Relaxed structures: TaW2MoS8

Biaxial strain was applied to TaW2MoS8 in the (0001) plane. Positive strain is tensile. The atoms and the rest of the lattice relaxed, so that the only stress is the imposed one.

TaW2MoS8 (P-6m2), -1% biaxial strain in the (0001) plane, relaxed in PBE+D3(BJ) (GPAW):
{"group": "P-6m2", "cell": {"a": 3.158, "c": 24.159}, "sites": [["Mo", "1b", 0, 0, 0.5], ["S", "2g", 0, 0, 0.1854], ["S", "2g", 0, 0, 0.3156], ["S", "2h", "1/3", "2/3", 0.067], ["S", "2h", "1/3", "2/3", 0.4353], ["Ta", "1a", 0, 0, 0], ["W", "2h", "1/3", "2/3", 0.2505]]}

TaW2MoS8 (P-6m2), -0.5% biaxial strain in the (0001) plane, relaxed in PBE+D3(BJ) (GPAW):
{"group": "P-6m2", "cell": {"a": 3.174, "c": 24.122}, "sites": [["Mo", "1b", 0, 0, 0.5], ["S", "2g", 0, 0, 0.1855], ["S", "2g", 0, 0, 0.3155], ["S", "2h", "1/3", "2/3", 0.0668], ["S", "2h", "1/3", "2/3", 0.4355], ["Ta", "1a", 0, 0, 0], ["W", "2h", "1/3", "2/3", 0.2505]]}

TaW2MoS8 (P-6m2), +0.5% biaxial strain in the (0001) plane, relaxed in PBE+D3(BJ) (GPAW):
{"group": "P-6m2", "cell": {"a": 3.206, "c": 24.054}, "sites": [["Mo", "1b", 0, 0, 0.5], ["S", "2g", 0, 0, 0.186], ["S", "2g", 0, 0, 0.3153], ["S", "2h", "1/3", "2/3", 0.0665], ["S", "2h", "1/3", "2/3", 0.4357], ["Ta", "1a", 0, 0, 0], ["W", "2h", "1/3", "2/3", 0.2507]]}

TaW2MoS8 (P-6m2), +1% biaxial strain in the (0001) plane, relaxed in PBE+D3(BJ) (GPAW):
{"group": "P-6m2", "cell": {"a": 3.222, "c": 24.021}, "sites": [["Mo", "1b", 0, 0, 0.5], ["S", "2g", 0, 0, 0.1861], ["S", "2g", 0, 0, 0.3152], ["S", "2h", "1/3", "2/3", 0.0664], ["S", "2h", "1/3", "2/3", 0.4358], ["Ta", "1a", 0, 0, 0], ["W", "2h", "1/3", "2/3", 0.2507]]}

TaW2MoS8 (P-6m2), +1% biaxial strain in the (0001) plane, other dimensions held, relaxed in PBE+D3(BJ) (GPAW):
{"group": "P-6m2", "cell": {"a": 3.222, "c": 24.08}, "sites": [["Mo", "1b", 0, 0, 0.5], ["S", "2g", 0, 0, 0.1862], ["S", "2g", 0, 0, 0.315], ["S", "2h", "1/3", "2/3", 0.0663], ["S", "2h", "1/3", "2/3", 0.436], ["Ta", "1a", 0, 0, 0], ["W", "2h", "1/3", "2/3", 0.2506]]}
